Relaxed structures: PbSnBr6

In PbSnBr6, every Sn atom was replaced by Ti, Ge or Zr. Each began in the structure of PbSnBr6, and the atoms and the lattice relaxed within its symmetry.

PbSnBr6 (P312), relaxed in rev-vdW-DF2 (VASP):
{"group": "P312", "cell": {"a": 7.149, "c": 6.442}, "sites": [["Br", "6l", 0.3072, 0.0148, 0.7556], ["Pb", "1c", "1/3", "2/3", 0], ["Sn", "1a", 0, 0, 0]]}

PbSnBr6 (P312), relaxed in LDA (GPAW):
{"group": "P312", "cell": {"a": 6.981, "c": 6.245}, "sites": [["Br", "6l", 0.3085, 0.0157, 0.7519], ["Pb", "1c", "1/3", "2/3", 0], ["Sn", "1a", 0, 0, 0]]}

PbSnBr6 (P312), relaxed in vdW-DF-C09 (SIESTA):
{"group": "P312", "cell": {"a": 7.047, "c": 6.317}, "sites": [["Br", "6l", 0.3147, 0.0202, 0.7491], ["Pb", "1c", "1/3", "2/3", 0], ["Sn", "1a", 0, 0, 0]]}

PbTiBr6 (P312), relaxed in rev-vdW-DF2 (VASP):
{"group": "P312", "cell": {"a": 7.017, "c": 6.147}, "sites": [["Br", "6l", 0.2991, 0.0159, 0.7567], ["Pb", "1c", "1/3", "2/3", 0], ["Ti", "1a", 0, 0, 0]]}

PbTiBr6 (P312), relaxed in LDA (GPAW):
{"group": "P312", "cell": {"a": 6.861, "c": 5.9}, "sites": [["Br", "6l", 0.3008, 0.0157, 0.7508], ["Pb", "1c", "1/3", "2/3", 0], ["Ti", "1a", 0, 0, 0]]}

PbTiBr6 (P312), relaxed in vdW-DF-C09 (SIESTA):
{"group": "P312", "cell": {"a": 6.924, "c": 6.024}, "sites": [["Br", "6l", 0.3035, 0.0205, 0.7517], ["Pb", "1c", "1/3", "2/3", 0], ["Ti", "1a", 0, 0, 0]]}

PbGeBr6 (P312), unstable to distortion according to a learned potential, relaxed in r2SCAN+D3(BJ) (VASP):
{"group": "P312", "cell": {"a": 7.088, "c": 6.4}, "sites": [["Br", "6l", 0.29, 0.0126, 0.7678], ["Ge", "1a", 0, 0, 0], ["Pb", "1c", "1/3", "2/3", 0]]}

PbGeBr6 (P312), unstable to distortion according to a learned potential, relaxed in rev-vdW-DF2 (VASP):
{"group": "P312", "cell": {"a": 7.065, "c": 6.389}, "sites": [["Br", "6l", 0.2954, 0.0166, 0.764], ["Ge", "1a", 0, 0, 0], ["Pb", "1c", "1/3", "2/3", 0]]}

PbGeBr6 (P312), unstable to distortion according to a learned potential, relaxed in LDA (GPAW):
{"group": "P312", "cell": {"a": 6.911, "c": 6.211}, "sites": [["Br", "6l", 0.2957, 0.0167, 0.7613], ["Ge", "1a", 0, 0, 0], ["Pb", "1c", "1/3", "2/3", 0]]}

PbGeBr6 (P312), unstable to distortion according to a learned potential, relaxed in vdW-DF-C09 (SIESTA):
{"group": "P312", "cell": {"a": 6.952, "c": 6.274}, "sites": [["Br", "6l", 0.3039, 0.0229, 0.7573], ["Ge", "1a", 0, 0, 0], ["Pb", "1c", "1/3", "2/3", 0]]}

PbZrBr6 (P312), relaxed in rev-vdW-DF2 (VASP):
{"group": "P312", "cell": {"a": 7.145, "c": 6.261}, "sites": [["Br", "6l", 0.3064, 0.0128, 0.7519], ["Pb", "1c", "1/3", "2/3", 0], ["Zr", "1a", 0, 0, 0]]}

PbZrBr6 (P312), relaxed in LDA (GPAW):
{"group": "P312", "cell": {"a": 6.995, "c": 6.023}, "sites": [["Br", "6l", 0.3076, 0.0123, 0.7464], ["Pb", "1c", "1/3", "2/3", 0], ["Zr", "1a", 0, 0, 0]]}

PbZrBr6 (P312), relaxed in vdW-DF-C09 (SIESTA):
{"group": "P312", "cell": {"a": 7.044, "c": 6.134}, "sites": [["Br", "6l", 0.3111, 0.0179, 0.747], ["Pb", "1c", "1/3", "2/3", 0], ["Zr", "1a", 0, 0, 0]]}

PbGeBr6 (P312), held on the lattice of PbSnBr6, relaxed in r2SCAN+D3(BJ) (VASP):
{"group": "P312", "cell": {"a": 7.17, "c": 6.46}, "sites": [["Br", "6l", 0.2855, 0.0085, 0.7708], ["Ge", "1a", 0, 0, 0], ["Pb", "1c", "1/3", "2/3", 0]]}

PbGeBr6 (P312), held on the lattice of PbSnBr6, relaxed in rev-vdW-DF2 (VASP):
{"group": "P312", "cell": {"a": 7.149, "c": 6.443}, "sites": [["Br", "6l", 0.2907, 0.0123, 0.7669], ["Ge", "1a", 0, 0, 0], ["Pb", "1c", "1/3", "2/3", 0]]}

PbGeBr6 (P312), held on the lattice of PbSnBr6, relaxed in LDA (GPAW):
{"group": "P312", "cell": {"a": 6.982, "c": 6.247}, "sites": [["Br", "6l", 0.2913, 0.0126, 0.7636], ["Ge", "1a", 0, 0, 0], ["Pb", "1c", "1/3", "2/3", 0]]}

PbGeBr6 (P312), held on the lattice of PbSnBr6, relaxed in vdW-DF-C09 (SIESTA):
{"group": "P312", "cell": {"a": 7.047, "c": 6.316}, "sites": [["Br", "6l", 0.2985, 0.018, 0.7601], ["Ge", "1a", 0, 0, 0], ["Pb", "1c", "1/3", "2/3", 0]]}
